Relaxed structures: Ti3Co3GeSi2

In Ti3Co3GeSi2, a fraction x of the Co atoms was replaced by Ni. Every composition used one cell of 9 atoms with 3 of these sites, and the atoms and the lattice relaxed.

Ti3Co3GeSi2 (P-6), relaxed in PBEsol (Quantum ESPRESSO):
{"group": "P-6", "cell": {"a": 6.012, "c": 3.667}, "sites": [["Co", "3j", 0.4314, 0.0897, 0], ["Ge", "1a", 0, 0, 0], ["Si", "1c", "1/3", "2/3", 0], ["Si", "1f", "2/3", "1/3", 0.5], ["Ti", "3k", 0.0993, 0.7604, 0.5]]}
